Relaxed structures: HgZn3S2Se2

One point defect at a time was put into HgZn3S2Se2: S vacancy (site 2 of 4); Se-on-S antisite (site 2 of 4); Hg vacancy (next to 4 Se). The perfect cell has 48 atoms. Its lattice was held, and the atoms relaxed.

HgZn3S2Se2 (P3m1), relaxed in r2SCAN:
{"group": "P3m1", "cell": {"a": 3.978, "c": 26.428}, "sites": [["Hg", "1a", 0, 0, 0.0071], ["Hg", "1a", 0, 0, 0.7451], ["S", "1a", 0, 0, 0.5902], ["S", "1a", 0, 0, 0.841], ["S", "1c", "2/3", "1/3", 0.2264], ["S", "1c", "2/3", "1/3", 0.7047], ["Se", "1a", 0, 0, 0.106], ["Se", "1a", 0, 0, 0.3455], ["Se", "1b", "1/3", "2/3", 0.4701], ["Se", "1b", "1/3", "2/3", 0.9595], ["Zn", "1a", 0, 0, 0.2529], ["Zn", "1a", 0, 0, 0.5023], ["Zn", "1b", "1/3", "2/3", 0.3775], ["Zn", "1b", "1/3", "2/3", 0.8668], ["Zn", "1c", "2/3", "1/3", 0.1381], ["Zn", "1c", "2/3", "1/3", 0.6167]]}

HgZn3S2Se2 (P3m1), relaxed in PBEsol:
{"group": "P3m1", "cell": {"a": 3.954, "c": 26.229}, "sites": [["Hg", "1a", 0, 0, 0.2549], ["Hg", "1a", 0, 0, 0.9932], ["S", "1a", 0, 0, 0.1592], ["S", "1a", 0, 0, 0.4093], ["S", "1c", "2/3", "1/3", 0.2948], ["S", "1c", "2/3", "1/3", 0.7736], ["Se", "1a", 0, 0, 0.6545], ["Se", "1a", 0, 0, 0.8944], ["Se", "1b", "1/3", "2/3", 0.0406], ["Se", "1b", "1/3", "2/3", 0.5297], ["Zn", "1a", 0, 0, 0.4974], ["Zn", "1a", 0, 0, 0.7474], ["Zn", "1b", "1/3", "2/3", 0.1335], ["Zn", "1b", "1/3", "2/3", 0.6224], ["Zn", "1c", "2/3", "1/3", 0.383], ["Zn", "1c", "2/3", "1/3", 0.8621]]}

A neutral S vacancy (site 2 of 4) in HgZn3S2Se2 (P3m1), 48-atom cell, relaxed in r2SCAN:
{"group": "P31m", "cell": {"a": 6.891, "c": 26.428}, "sites": [["Hg", "3c", 0, 0.2485, 0.2617], ["Hg", "3c", 0, 0.3314, 0.9953], ["S", "1a", 0, 0, 0.7732], ["S", "2b", "1/3", "2/3", 0.2879], ["S", "2b", "1/3", "2/3", 0.7733], ["S", "3c", 0, 0.331, 0.1628], ["S", "3c", 0, 0.3336, 0.4056], ["Se", "3c", 0, 0.3331, 0.895], ["Se", "3c", 0, 0.3334, 0.653], ["Se", "3c", 0, 0.6648, 0.0429], ["Se", "3c", 0, 0.6677, 0.5271], ["Zn", "1a", 0, 0, 0.3929], ["Zn", "1a", 0, 0, 0.8627], ["Zn", "2b", "1/3", "2/3", 0.374], ["Zn", "2b", "1/3", "2/3", 0.8629], ["Zn", "3c", 0, 0.3334, 0.7471], ["Zn", "3c", 0, 0.3357, 0.4949], ["Zn", "3c", 0, 0.6667, 0.6211], ["Zn", "3c", 0, 0.6671, 0.1369]]}

A neutral S vacancy (site 2 of 4) in HgZn3S2Se2 (P3m1), 48-atom cell, relaxed in PBEsol:
{"group": "P31m", "cell": {"a": 6.849, "c": 26.229}, "sites": [["Hg", "3c", 0, 0.6693, 0.0043], ["Hg", "3c", 0, 0.7504, 0.7378], ["S", "1a", 0, 0, 0.2267], ["S", "2b", "1/3", "2/3", 0.2265], ["S", "2b", "1/3", "2/3", 0.7128], ["S", "3c", 0, 0.6661, 0.5953], ["S", "3c", 0, 0.6694, 0.8365], ["Se", "3c", 0, 0.3328, 0.4734], ["Se", "3c", 0, 0.3358, 0.9567], ["Se", "3c", 0, 0.6667, 0.347], ["Se", "3c", 0, 0.667, 0.1043], ["Zn", "1a", 0, 0, 0.137], ["Zn", "1a", 0, 0, 0.6105], ["Zn", "2b", "1/3", "2/3", 0.1368], ["Zn", "2b", "1/3", "2/3", 0.6261], ["Zn", "3c", 0, 0.3331, 0.8624], ["Zn", "3c", 0, 0.3334, 0.3793], ["Zn", "3c", 0, 0.6654, 0.5059], ["Zn", "3c", 0, 0.6665, 0.2528]]}

A neutral Se-on-S antisite (site 2 of 4) in HgZn3S2Se2 (P3m1), 48-atom cell, relaxed in r2SCAN:
{"group": "P31m", "cell": {"a": 6.891, "c": 26.428}, "sites": [["Hg", "3c", 0, 0.3337, 0.9922], ["Hg", "3c", 0, 0.3441, 0.2531], ["S", "1a", 0, 0, 0.7736], ["S", "2b", "1/3", "2/3", 0.2959], ["S", "2b", "1/3", "2/3", 0.7736], ["S", "3c", 0, 0.3346, 0.1576], ["S", "3c", 0, 0.3347, 0.411], ["Se", "1a", 0, 0, 0.2949], ["Se", "3c", 0, 0.3334, 0.8936], ["Se", "3c", 0, 0.3334, 0.6549], ["Se", "3c", 0, 0.6671, 0.0396], ["Se", "3c", 0, 0.6674, 0.5308], ["Zn", "1a", 0, 0, 0.3869], ["Zn", "1a", 0, 0, 0.8617], ["Zn", "2b", "1/3", "2/3", 0.3839], ["Zn", "2b", "1/3", "2/3", 0.8617], ["Zn", "3c", 0, 0.3333, 0.7473], ["Zn", "3c", 0, 0.3345, 0.4988], ["Zn", "3c", 0, 0.6668, 0.6231], ["Zn", "3c", 0, 0.6671, 0.1321]]}

A neutral Se-on-S antisite (site 2 of 4) in HgZn3S2Se2 (P3m1), 48-atom cell, relaxed in PBEsol:
{"group": "P31m", "cell": {"a": 6.849, "c": 26.229}, "sites": [["Hg", "3c", 0, 0.6558, 0.7469], ["Hg", "3c", 0, 0.6662, 0.0075], ["S", "1a", 0, 0, 0.2264], ["S", "2b", "1/3", "2/3", 0.2264], ["S", "2b", "1/3", "2/3", 0.7046], ["S", "3c", 0, 0.6652, 0.5894], ["S", "3c", 0, 0.6654, 0.8423], ["Se", "1a", 0, 0, 0.7054], ["Se", "3c", 0, 0.3325, 0.4694], ["Se", "3c", 0, 0.3328, 0.9604], ["Se", "3c", 0, 0.6666, 0.345], ["Se", "3c", 0, 0.6666, 0.1061], ["Zn", "1a", 0, 0, 0.138], ["Zn", "1a", 0, 0, 0.6132], ["Zn", "2b", "1/3", "2/3", 0.1381], ["Zn", "2b", "1/3", "2/3", 0.6164], ["Zn", "3c", 0, 0.3329, 0.8676], ["Zn", "3c", 0, 0.3332, 0.3768], ["Zn", "3c", 0, 0.6654, 0.5014], ["Zn", "3c", 0, 0.6667, 0.2524]]}

A neutral Hg vacancy (next to 4 Se) in HgZn3S2Se2 (P3m1), 48-atom cell, spin-polarized, relaxed in r2SCAN:
{"group": "P31m", "cell": {"a": 6.891, "c": 26.428}, "sites": [["Hg", "1a", 0, 0, 0.255], ["Hg", "2b", "1/3", "2/3", 0.2493], ["Hg", "2b", "1/3", "2/3", 0.9998], ["S", "1a", 0, 0, 0.159], ["S", "1a", 0, 0, 0.4083], ["S", "2b", "1/3", "2/3", 0.1537], ["S", "2b", "1/3", "2/3", 0.409], ["S", "3c", 0, 0.6619, 0.293], ["S", "3c", 0, 0.6667, 0.7764], ["Se", "1a", 0, 0, 0.6562], ["Se", "1a", 0, 0, 0.9035], ["Se", "2b", "1/3", "2/3", 0.6562], ["Se", "2b", "1/3", "2/3", 0.8976], ["Se", "3c", 0, 0.2802, 0.0351], ["Se", "3c", 0, 0.333, 0.5302], ["Zn", "1a", 0, 0, 0.497], ["Zn", "1a", 0, 0, 0.7504], ["Zn", "2b", "1/3", "2/3", 0.4975], ["Zn", "2b", "1/3", "2/3", 0.7505], ["Zn", "3c", 0, 0.3277, 0.1271], ["Zn", "3c", 0, 0.3332, 0.6239], ["Zn", "3c", 0, 0.6653, 0.3816], ["Zn", "3c", 0, 0.6806, 0.8661]]}

A neutral Hg vacancy (next to 4 Se) in HgZn3S2Se2 (P3m1), 48-atom cell, spin-polarized, relaxed in PBEsol:
{"group": "P31m", "cell": {"a": 6.849, "c": 26.229}, "sites": [["Hg", "1a", 0, 0, 0.745], ["Hg", "2b", "1/3", "2/3", 0.7514], ["Hg", "2b", "1/3", "2/3", 0.9989], ["S", "1a", 0, 0, 0.5924], ["S", "1a", 0, 0, 0.8409], ["S", "2b", "1/3", "2/3", 0.5916], ["S", "2b", "1/3", "2/3", 0.8468], ["S", "3c", 0, 0.3331, 0.223], ["S", "3c", 0, 0.3386, 0.7079], ["Se", "1a", 0, 0, 0.0947], ["Se", "1a", 0, 0, 0.3435], ["Se", "2b", "1/3", "2/3", 0.1014], ["Se", "2b", "1/3", "2/3", 0.3434], ["Se", "3c", 0, 0.6671, 0.4699], ["Se", "3c", 0, 0.7262, 0.9656], ["Zn", "1a", 0, 0, 0.2491], ["Zn", "1a", 0, 0, 0.5035], ["Zn", "2b", "1/3", "2/3", 0.2488], ["Zn", "2b", "1/3", "2/3", 0.5029], ["Zn", "3c", 0, 0.3193, 0.1332], ["Zn", "3c", 0, 0.3348, 0.619], ["Zn", "3c", 0, 0.6667, 0.376], ["Zn", "3c", 0, 0.6733, 0.8733]]}
